Relaxed structures: Cu2ZnGeTe4

In Cu2ZnGeTe4, every Zn atom was replaced by Ca or Co. Each began in the structure of Cu2ZnGeTe4, and the atoms and the lattice relaxed within its symmetry.

Cu2ZnGeTe4 (I-42m), relaxed in r2SCAN (VASP):
{"group": "I-42m", "cell": {"a": 6.027, "c": 11.981}, "sites": [["Cu", "4d", 0, 0.5, 0.25], ["Ge", "2b", 0, 0, 0.5], ["Te", "8i", 0.2484, 0.2484, 0.6325], ["Zn", "2a", 0, 0, 0]]}

Cu2CaGeTe4 (I-42m), relaxed in PBEsol (VASP):
{"group": "I-42m", "cell": {"a": 6.468, "c": 11.313}, "sites": [["Ca", "2a", 0, 0, 0], ["Cu", "4d", 0, 0.5, 0.25], ["Ge", "2b", 0, 0, 0.5], ["Te", "8i", 0.2217, 0.2217, 0.6462]]}

Cu2CoGeTe4 (I-42m), spin-polarized, not the ground state, relaxed in PBEsol (VASP):
{"group": "I-42m", "cell": {"a": 5.867, "c": 11.727}, "sites": [["Co", "2a", 0, 0, 0], ["Cu", "4d", 0, 0.5, 0.25], ["Ge", "2b", 0, 0, 0.5], ["Te", "8i", 0.232, 0.232, 0.128]]}
